Computed properties of Ni3InSi2 (P6/mmm)

Ni3InSi2 was derived from Ni3ZnSi2 (P6/mmm) by replacing Zn by In.

Structure relaxed by r2SCAN in our DFT code. Relaxed separately: PBEsol (our DFT code).

Computing times, on virtual CPUs of a shared AMD EPYC server
Method | k-points | One run
r2SCAN (our DFT code) | 9×9×10 | 34 s on 1 CPU
PBEsol (our DFT code) | 9×9×10 | 29 s on 1 CPU
MGGAC (VASP) | 9×9×10 | not given
rSCAN (GPAW) | 9×9×10 | not given
HSE06 (our DFT code) | 7×7×8 | 30 s on 4 CPUs
PBEsol+DMFT (w2dynamics) | 14×12×12 | not given
One run is the wall time to compute the 6-atom cell from scratch, at fixed geometry with those k-points, plus any analysis of its bands, orbitals and charges, which differs between methods. DMFT's k-points and times are for primitive cells, which can have fewer atoms, and one run covers its bands and all the iterations of its loop.

The properties listed below are for a state with no moment on Ni. The plasma energy is the unscreened one, from the bands' slopes on the Fermi surface, which was sampled on a fine grid of its own, and not on the k-mesh. It is not the plasmon's energy, which is shifted by transitions between bands. Among metals that have been measured, Drude fits to optical data mostly come within 10% of such values for simple and noble metals. They are up to about 40% lower for transition metals and their compounds, and lower still for strongly correlated ones. The mean over directions is a root mean square, and can be far from the value in any one direction: here the values in the basal plane and along c differ by a factor of up to 1.9. The resistivity is only the part that phonons cause in a perfect, ordered crystal, by the Boltzmann equation with harmonic phonons and no thermal expansion. In tests, half of 74 compounds measured 1.1 to 2 times r2SCAN's value, or 1.2 to 2.1 times PBEsol's, in part from their defects. A quarter measured more, carbides often several times as much, and a few about a third less than was computed. The mean over directions is the inverse of the mean conductivity, and is near a polycrystal's value.

The crystal is hexagonal (P6/mmm). Its primitive cell in JSON:
{"lattice_angstrom": [[5.0925, 0.0, 0.0], [-2.5463, 4.4103, 0.0], [0.0, 0.0, 3.6825]], "species": ["Si", "Si", "Ni", "Ni", "Ni", "In"], "fractional": [[0.3333, 0.6667, 0.5], [0.6667, 0.3333, 0.5], [0.5, 0.0, 0.0], [0.5, 0.5, 0.0], [0.0, 0.5, 0.0], [0.0, 0.0, 0.0]]}

At 0 K, r2SCAN finds no imaginary vibration in a supercell of 216 atoms, though the machine-learned potential MACE-MPA-0 finds it unstable, with imaginary vibration in a supercell of 48 atoms (down to 42i cm⁻¹).

Method | Formation energy (eV/atom) | Volume per atom (Å³) | Resistivity from phonons at 300 K (mean over directions), in μΩ cm | Drude plasma energy (mean over directions), in eV
r2SCAN | −0.393 | 13.78 | 17.0 | 4.93
PBEsol | −0.452 | 13.69 | 15.8 | 4.92

It has no band gap in r2SCAN. It has none in HSE06 either. Dynamical mean-field theory (PBEsol+DMFT in w2dynamics; U = 8.5 eV and J = 0.93 eV on Ni d) describes the paramagnet at 600 K. Such results depend on U and J. The paramagnet is a Fermi liquid. It has a mass enhancement of 1.1 and no large unscreened d moment.